Relaxed structures: W3MoSe8

In W3MoSe8, every Mo atom was replaced by Nb or Ta. Each began in the structure of W3MoSe8, and the atoms and the lattice relaxed within its symmetry.

W3MoSe8 (P-6m2), relaxed in r2SCAN+D3(BJ) (VASP):
{"group": "P-6m2", "cell": {"a": 3.3, "c": 26.114}, "sites": [["Mo", "1b", 0, 0, 0.5], ["Se", "2g", 0, 0, 0.1865], ["Se", "2g", 0, 0, 0.3141], ["Se", "2i", "2/3", "1/3", 0.0638], ["Se", "2i", "2/3", "1/3", 0.4365], ["W", "1a", 0, 0, 0], ["W", "2i", "2/3", "1/3", 0.2503]]}

W3NbSe8 (P-6m2), relaxed in r2SCAN+D3(BJ) (VASP):
{"group": "P-6m2", "cell": {"a": 3.337, "c": 25.973}, "sites": [["Nb", "1b", 0, 0, 0.5], ["Se", "2g", 0, 0, 0.1863], ["Se", "2g", 0, 0, 0.3135], ["Se", "2i", "2/3", "1/3", 0.0636], ["Se", "2i", "2/3", "1/3", 0.4345], ["W", "1a", 0, 0, 0], ["W", "2i", "2/3", "1/3", 0.2499]]}
